Relaxed structures: GaAl2B2As5

In GaAl2B2As5, every As atom was replaced by P or Sb. Each began in the structure of GaAl2B2As5, and the atoms and the lattice relaxed within its symmetry.

GaAl2B2As5 (R3m), relaxed in r2SCAN (VASP):
{"group": "R3m", "cell": {"a": 3.769, "c": 46.699}, "sites": [["Al", "3a", 0, 0, 0.4002], ["Al", "3a", 0, 0, 0.9944], ["As", "3a", 0, 0, 0.1587], ["As", "3a", 0, 0, 0.348], ["As", "3a", 0, 0, 0.5503], ["As", "3a", 0, 0, 0.7536], ["As", "3a", 0, 0, 0.9416], ["B", "3a", 0, 0, 0.2031], ["B", "3a", 0, 0, 0.5945], ["Ga", "3a", 0, 0, 0.8055]]}

GaAl2B2As5 (R3m), relaxed in PBEsol (VASP):
{"group": "R3m", "cell": {"a": 3.755, "c": 46.774}, "sites": [["Al", "3a", 0, 0, 0.4002], ["Al", "3a", 0, 0, 0.994], ["As", "3a", 0, 0, 0.1591], ["As", "3a", 0, 0, 0.348], ["As", "3a", 0, 0, 0.5502], ["As", "3a", 0, 0, 0.754], ["As", "3a", 0, 0, 0.9412], ["B", "3a", 0, 0, 0.2033], ["B", "3a", 0, 0, 0.5944], ["Ga", "3a", 0, 0, 0.8057]]}

GaAl2B2As5 (R3m), relaxed in r2SCAN+D3(BJ) (VASP):
{"group": "R3m", "cell": {"a": 3.751, "c": 46.527}, "sites": [["Al", "3a", 0, 0, 0.4002], ["Al", "3a", 0, 0, 0.9943], ["As", "3a", 0, 0, 0.1588], ["As", "3a", 0, 0, 0.3481], ["As", "3a", 0, 0, 0.5503], ["As", "3a", 0, 0, 0.7536], ["As", "3a", 0, 0, 0.9417], ["B", "3a", 0, 0, 0.2031], ["B", "3a", 0, 0, 0.5945], ["Ga", "3a", 0, 0, 0.8054]]}

GaAl2B2P5 (R3m), relaxed in r2SCAN (VASP):
{"group": "R3m", "cell": {"a": 3.605, "c": 44.865}, "sites": [["Al", "3a", 0, 0, 0.0063], ["Al", "3a", 0, 0, 0.5998], ["B", "3a", 0, 0, 0.406], ["B", "3a", 0, 0, 0.7967], ["Ga", "3a", 0, 0, 0.194], ["P", "3a", 0, 0, 0.0591], ["P", "3a", 0, 0, 0.2459], ["P", "3a", 0, 0, 0.4496], ["P", "3a", 0, 0, 0.6522], ["P", "3a", 0, 0, 0.8404]]}

GaAl2B2P5 (R3m), relaxed in PBEsol (VASP):
{"group": "R3m", "cell": {"a": 3.588, "c": 44.899}, "sites": [["Al", "3a", 0, 0, 0.0067], ["Al", "3a", 0, 0, 0.5999], ["B", "3a", 0, 0, 0.4061], ["B", "3a", 0, 0, 0.7964], ["Ga", "3a", 0, 0, 0.1938], ["P", "3a", 0, 0, 0.0596], ["P", "3a", 0, 0, 0.2455], ["P", "3a", 0, 0, 0.4497], ["P", "3a", 0, 0, 0.6521], ["P", "3a", 0, 0, 0.8401]]}

GaAl2B2P5 (R3m), relaxed in r2SCAN+D3(BJ) (VASP):
{"group": "R3m", "cell": {"a": 3.589, "c": 44.717}, "sites": [["Al", "3a", 0, 0, 0.4001], ["Al", "3a", 0, 0, 0.9937], ["B", "3a", 0, 0, 0.2034], ["B", "3a", 0, 0, 0.594], ["Ga", "3a", 0, 0, 0.8059], ["P", "3a", 0, 0, 0.1596], ["P", "3a", 0, 0, 0.3479], ["P", "3a", 0, 0, 0.5504], ["P", "3a", 0, 0, 0.7541], ["P", "3a", 0, 0, 0.9409]]}

GaAl2B2Sb5 (R3m), relaxed in PBEsol (VASP):
{"group": "R3m", "cell": {"a": 4.08, "c": 50.858}, "sites": [["Al", "3a", 0, 0, 0.4001], ["Al", "3a", 0, 0, 0.9938], ["B", "3a", 0, 0, 0.2036], ["B", "3a", 0, 0, 0.5947], ["Ga", "3a", 0, 0, 0.8056], ["Sb", "3a", 0, 0, 0.1588], ["Sb", "3a", 0, 0, 0.348], ["Sb", "3a", 0, 0, 0.55], ["Sb", "3a", 0, 0, 0.7542], ["Sb", "3a", 0, 0, 0.9412]]}

GaAl2B2Sb5 (R3m), relaxed in r2SCAN+D3(BJ) (VASP):
{"group": "R3m", "cell": {"a": 4.083, "c": 50.71}, "sites": [["Al", "3a", 0, 0, 0.4002], ["Al", "3a", 0, 0, 0.9942], ["B", "3a", 0, 0, 0.2034], ["B", "3a", 0, 0, 0.5948], ["Ga", "3a", 0, 0, 0.8054], ["Sb", "3a", 0, 0, 0.1584], ["Sb", "3a", 0, 0, 0.3481], ["Sb", "3a", 0, 0, 0.55], ["Sb", "3a", 0, 0, 0.7539], ["Sb", "3a", 0, 0, 0.9416]]}

GaAl2B2P5 (R3m), held on the lattice of GaAl2B2As5, relaxed in r2SCAN (VASP):
{"group": "R3m", "cell": {"a": 3.769, "c": 46.701}, "sites": [["Al", "3a", 0, 0, 0.0056], ["Al", "3a", 0, 0, 0.5993], ["B", "3a", 0, 0, 0.4067], ["B", "3a", 0, 0, 0.7974], ["Ga", "3a", 0, 0, 0.1935], ["P", "3a", 0, 0, 0.0589], ["P", "3a", 0, 0, 0.2462], ["P", "3a", 0, 0, 0.4496], ["P", "3a", 0, 0, 0.6523], ["P", "3a", 0, 0, 0.8406]]}

GaAl2B2P5 (R3m), held on the lattice of GaAl2B2As5, relaxed in PBEsol (VASP):
{"group": "R3m", "cell": {"a": 3.755, "c": 46.774}, "sites": [["Al", "3a", 0, 0, 0.4007], ["Al", "3a", 0, 0, 0.994], ["B", "3a", 0, 0, 0.2028], ["B", "3a", 0, 0, 0.5932], ["Ga", "3a", 0, 0, 0.8067], ["P", "3a", 0, 0, 0.1597], ["P", "3a", 0, 0, 0.3477], ["P", "3a", 0, 0, 0.5503], ["P", "3a", 0, 0, 0.7542], ["P", "3a", 0, 0, 0.9406]]}

GaAl2B2P5 (R3m), held on the lattice of GaAl2B2As5, relaxed in r2SCAN+D3(BJ) (VASP):
{"group": "R3m", "cell": {"a": 3.751, "c": 46.528}, "sites": [["Al", "3a", 0, 0, 0.0057], ["Al", "3a", 0, 0, 0.5994], ["B", "3a", 0, 0, 0.4066], ["B", "3a", 0, 0, 0.7973], ["Ga", "3a", 0, 0, 0.1935], ["P", "3a", 0, 0, 0.059], ["P", "3a", 0, 0, 0.2461], ["P", "3a", 0, 0, 0.4496], ["P", "3a", 0, 0, 0.6523], ["P", "3a", 0, 0, 0.8406]]}
